Relaxed structures: Pd2Te

Superlattices of Pd2Te and Pd2S were built with (0001) interfaces. Each has n planes of Te and then n of S, and n was varied. Each stands free: its atoms and lattice relaxed, so the two kinds of layer share one in-plane lattice. The two pure crystals are given unstrained, in the same structure.

Pd2Te (P63/mmc), relaxed in optPBE-vdW (VASP):
{"group": "P6_3/mmc", "cell": {"a": 4.009, "c": 8.735}, "sites": [["Pd", "4f", "1/3", "2/3", 0.084], ["Te", "2b", 0, 0, 0.25]]}

Pd2Te (P63/mmc), relaxed in LDA (GPAW):
{"group": "P6_3/mmc", "cell": {"a": 3.886, "c": 8.422}, "sites": [["Pd", "4f", "1/3", "2/3", 0.0845], ["Te", "2b", 0, 0, 0.25]]}

Pd2Te (P63/mmc), relaxed in r2SCAN+rVV10 (our DFT code):
{"group": "P6_3/mmc", "cell": {"a": 3.936, "c": 8.6}, "sites": [["Pd", "4f", "1/3", "2/3", 0.0838], ["Te", "2b", 0, 0, 0.25]]}

Pd4TeS (P-6m2), 1 + 1 superlattice, unstable to distortion according to a learned potential, relaxed in PBEsol (our DFT code):
{"group": "P-6m2", "cell": {"a": 3.649, "c": 8.988}, "sites": [["Pd", "2h", "1/3", "2/3", 0.3266], ["Pd", "2i", "2/3", "1/3", 0.1474], ["S", "1a", 0, 0, 0], ["Te", "1b", 0, 0, 0.5]]}

Pd4TeS (P-6m2), 1 + 1 superlattice, unstable to distortion according to a learned potential, relaxed in optPBE-vdW (VASP):
{"group": "P-6m2", "cell": {"a": 3.747, "c": 9.129}, "sites": [["Pd", "2h", "1/3", "2/3", 0.3258], ["Pd", "2i", "2/3", "1/3", 0.1493], ["S", "1a", 0, 0, 0], ["Te", "1b", 0, 0, 0.5]]}

Pd4TeS (P-6m2), 1 + 1 superlattice, unstable to distortion according to a learned potential, relaxed in LDA (GPAW):
{"group": "P-6m2", "cell": {"a": 3.631, "c": 8.828}, "sites": [["Pd", "2h", "1/3", "2/3", 0.3269], ["Pd", "2i", "2/3", "1/3", 0.1488], ["S", "1a", 0, 0, 0], ["Te", "1b", 0, 0, 0.5]]}

Pd4TeS (P-6m2), 1 + 1 superlattice, unstable to distortion according to a learned potential, relaxed in r2SCAN+rVV10 (our DFT code):
{"group": "P-6m2", "cell": {"a": 3.688, "c": 8.952}, "sites": [["Pd", "2h", "1/3", "2/3", 0.3258], ["Pd", "2i", "2/3", "1/3", 0.15], ["S", "1a", 0, 0, 0], ["Te", "1b", 0, 0, 0.5]]}

Pd4TeS (P-6m2), 1 + 1 superlattice, unstable to distortion according to a learned potential, relaxed in HSE06 (our DFT code):
{"group": "P-6m2", "cell": {"a": 3.672, "c": 9.024}, "sites": [["Pd", "2h", "1/3", "2/3", 0.3274], ["Pd", "2i", "2/3", "1/3", 0.1491], ["S", "1a", 0, 0, 0], ["Te", "1b", 0, 0, 0.5]]}

Pd4TeS (P-3m1), 2 + 2 superlattice, unstable to distortion according to a learned potential, relaxed in PBEsol (our DFT code):
{"group": "P-3m1", "cell": {"a": 3.644, "c": 18.024}, "sites": [["Pd", "2d", "1/3", "2/3", 0.044], ["Pd", "2d", "1/3", "2/3", 0.1911], ["Pd", "2d", "1/3", "2/3", 0.5454], ["Pd", "2d", "1/3", "2/3", 0.7199], ["S", "2c", 0, 0, 0.115], ["Te", "2c", 0, 0, 0.3663]]}

Pd4TeS (P-3m1), 2 + 2 superlattice, unstable to distortion according to a learned potential, relaxed in r2SCAN+rVV10 (our DFT code):
{"group": "P-3m1", "cell": {"a": 3.693, "c": 17.859}, "sites": [["Pd", "2d", "1/3", "2/3", 0.0429], ["Pd", "2d", "1/3", "2/3", 0.1932], ["Pd", "2d", "1/3", "2/3", 0.545], ["Pd", "2d", "1/3", "2/3", 0.7197], ["S", "2c", 0, 0, 0.1146], ["Te", "2c", 0, 0, 0.3663]]}

Pd2S (P63/mmc), unstable to distortion according to a learned potential, relaxed in r2SCAN (our DFT code):
{"group": "P6_3/mmc", "cell": {"a": 3.503, "c": 8.986}, "sites": [["Pd", "4f", "1/3", "2/3", 0.0949], ["S", "2b", 0, 0, 0.25]]}

Pd2S (P63/mmc), unstable to distortion according to a learned potential, relaxed in PBEsol (our DFT code):
{"group": "P6_3/mmc", "cell": {"a": 3.449, "c": 8.987}, "sites": [["Pd", "4f", "1/3", "2/3", 0.0974], ["S", "2b", 0, 0, 0.25]]}

Pd2S (P63/mmc), unstable to distortion according to a learned potential, relaxed in optPBE-vdW (VASP):
{"group": "P6_3/mmc", "cell": {"a": 3.541, "c": 9.131}, "sites": [["Pd", "4f", "1/3", "2/3", 0.0955], ["S", "2b", 0, 0, 0.25]]}

Pd2S (P63/mmc), unstable to distortion according to a learned potential, relaxed in LDA (GPAW):
{"group": "P6_3/mmc", "cell": {"a": 3.435, "c": 8.845}, "sites": [["Pd", "4f", "1/3", "2/3", 0.0963], ["S", "2b", 0, 0, 0.25]]}

Pd2S (P63/mmc), unstable to distortion according to a learned potential, relaxed in r2SCAN+rVV10 (our DFT code):
{"group": "P6_3/mmc", "cell": {"a": 3.485, "c": 8.964}, "sites": [["Pd", "4f", "1/3", "2/3", 0.0949], ["S", "2b", 0, 0, 0.25]]}
